Relaxed structures: CaOsO3

A uniaxial stress strained CaOsO3 along [110]. Positive strain is tensile. Indices refer to the conventional cell of the ordered crystal (I4/mcm). The atoms and the rest of the lattice relaxed, so that the only stress is the imposed one.

CaOsO3 (I4/mcm), +0.75% uniaxial strain along [110], relaxed in PBE (VASP):
{"group": "Fmmm", "cell": {"a": 7.637, "b": 7.92, "c": 7.996}, "sites": [["Ca", "8g", 0.25, 0, 0.5], ["O", "8f", 0.25, 0.25, 0.25], ["O", "8h", 0, 0.1786, 0], ["O", "8i", 0, 0, 0.323], ["Os", "8c", 0, 0.25, 0.25]]}

CaOsO3 (I4/mcm), +1.5% uniaxial strain along [110], relaxed in PBE (VASP):
{"group": "Fmmm", "cell": {"a": 7.624, "b": 7.905, "c": 8.055}, "sites": [["Ca", "8g", 0.2499, 0, 0.5], ["O", "8f", 0.25, 0.25, 0.25], ["O", "8h", 0, 0.1796, 0], ["O", "8i", 0, 0, 0.3235], ["Os", "8c", 0, 0.25, 0.25]]}

CaOsO3 (I4/mcm), +2.25% uniaxial strain along [110], relaxed in PBE (VASP):
{"group": "Fmmm", "cell": {"a": 7.611, "b": 7.889, "c": 8.115}, "sites": [["Ca", "8g", 0.2498, 0, 0.5], ["O", "8f", 0.25, 0.25, 0.25], ["O", "8h", 0, 0.1805, 0], ["O", "8i", 0, 0, 0.3241], ["Os", "8c", 0, 0.25, 0.25]]}

CaOsO3 (I4/mcm), +2.25% uniaxial strain along [110], other dimensions held, relaxed in PBE (VASP):
{"group": "Fmmm", "cell": {"a": 7.65, "b": 7.936, "c": 8.115}, "sites": [["Ca", "8g", 0.2498, 0, 0.5], ["O", "8f", 0.25, 0.25, 0.25], ["O", "8h", 0, 0.1802, 0], ["O", "8i", 0, 0, 0.3233], ["Os", "8c", 0, 0.25, 0.25]]}
